Crystal record: Nb4Ru2NiAl9 (P4mm)

Nb4Ru2NiAl9 was modelled from Ti4Ru2NiAl9 (P4mm; itself made from Ti4NiAl11 by substitution) by replacing Ti by Nb.

r2SCAN: meta-GGA DFT (our DFT code), gave the structure
HSE12s: hybrid DFT (our DFT code), relaxed for itself
PBEsol: plane-wave DFT (our DFT code), relaxed for itself

Computing times, on virtual CPUs of a shared AMD EPYC server
Method | k-points | One run
r2SCAN (our DFT code) | 8×8×2 | 1.7 min on 1 CPU
PBEsol (our DFT code) | 8×8×2 | 59 s on 1 CPU
revTPSS (VASP) | 8×8×2 | not given
HSE12s (our DFT code) | 8×8×2 | 3 min on 6 CPUs
One run is the wall time to compute the 16-atom cell from scratch, at fixed geometry with those k-points, plus any analysis of its bands, orbitals and charges, which differs between methods.

The properties listed below are for a state with no moment on Ni. HSE12s tends to make a metal's bands too wide and its moments too large, so a GGA is often nearer to measurement. HSE12s is a refit of the screened hybrid HSE06, with more exact exchange of half the range. The density of states is a broadened average over interpolated bands, and can be 20% or more from the value at the Fermi level itself.

The crystal is tetragonal (P4mm). Its primitive cell in extended XYZ format, in Å:
16
Lattice="0 2.7884 -2.7884 0 2.7884 2.7884 15.6331 0 0" pbc="T T T"
Al 0.224 1.394 -1.394
Al 7.741 1.394 1.394
Al 0.224 1.394 1.394
Al 7.741 1.394 -1.394
Al 3.832 1.394 1.394
Al 11.674 1.394 -1.394
Al 3.832 1.394 -1.394
Al 11.674 1.394 1.394
Al 13.653 2.788 0
Nb 5.849 2.788 0
Nb 13.889 0 0
Nb 1.984 0 0
Nb 9.663 2.788 0
Ni 2.107 2.788 0
Ru 9.755 0 0
Ru 5.59 0 0

At 0 K, PBEsol finds no imaginary vibration at the zone centre, though the machine-learned potential PET-OMat-S finds it unstable, with imaginary vibration in a supercell of 64 atoms (down to 26i cm⁻¹).

Property | Method and value
Formation energy (eV/atom) | r2SCAN gives −0.353, PBEsol gives −0.302
Volume per atom (Å³) | r2SCAN gives 15.19, HSE12s gives 15.04, PBEsol gives 15.04
Bulk modulus (GPa) | r2SCAN gives 157, PBEsol gives 156
Density of states within 0.4 eV of E_F (states/eV per atom) | r2SCAN gives 0.62, HSE12s gives 0.46, PBEsol gives 0.68

It has no band gap in r2SCAN, and the states at the Fermi level are mainly Nb d and Ru d. It has none in HSE12s either.